SnPb5Se5Te (P3m1)

This crystal was built from SnGe5Se5Te (P3m1; itself made from GeSe by substitution) by replacing Ge by Pb.

How was it computed?
Structure relaxed by r2SCAN in the program VASP. Also run on that structure: the hybrid HSE06 (VASP). Relaxed separately: PBEsol (GPAW).

Computing times, on virtual CPUs of a shared Intel Xeon server
Method | k-points | One run
r2SCAN (VASP) | 7×7×1 | not given
r2SCAN (GPAW) | 7×7×1 | 5.8 min on 8 CPUs
PBEsol (GPAW) | 7×7×1 | 4 min on 2 CPUs
TASK (GPAW) | 7×7×1 | 5 min on 2 CPUs
HSE12s (VASP) | 4×4×1 | not given
HSE06 (VASP) | 4×4×1 | not given
One run is the wall time to compute the 12-atom cell from scratch, at fixed geometry with those k-points, plus any analysis of its bands, orbitals and charges, which differs between methods.

Spin-orbit coupling is left out of the properties listed below, though the crystal holds Pb and Te.

Where are the atoms?
The crystal is trigonal (P3m1). Its primitive cell in POSCAR format:
SnPb5Se5Te
1.0
4.3908 0 0
-2.1954 3.8026 0
0 0 21.5332
Pb Se Sn Te
5 5 1 1
Direct
0 0 0.0065
0.3333 0.6667 0.1708
0.6667 0.3333 0.3355
0 0 0.5002
0.6667 0.3333 0.8208
0.6667 0.3333 0.0901
0 0 0.2549
0.3333 0.6667 0.4198
0.6667 0.3333 0.5851
0 0 0.7404
0.3333 0.6667 0.6608
0.3333 0.6667 0.9152

Sn has 6 Se at 3.01 to 3.06 Å.

What does the calculation predict?
Property | r2SCAN | HSE06 | PBEsol
Band gap (eV) | 0.55 | 0.69 | 0.06
Formation energy (eV/atom) | −0.600 | n/a | −0.483
Volume per atom (Å³) | 29.96 | n/a | 28.69

In r2SCAN the gap is direct; the valence edge is mainly Se p and Pb s; the conduction edge is mainly Pb p and Se s. TASK in the program GPAW disagrees on the band gap, giving 1.12 eV. mBJ in the program VASP has no result, as it failed a test of convergence.

What is known of its stability?
At 0 K, the machine-learned potential PET-MAD-S 1.6 finds a vibration that is very soft or unstable.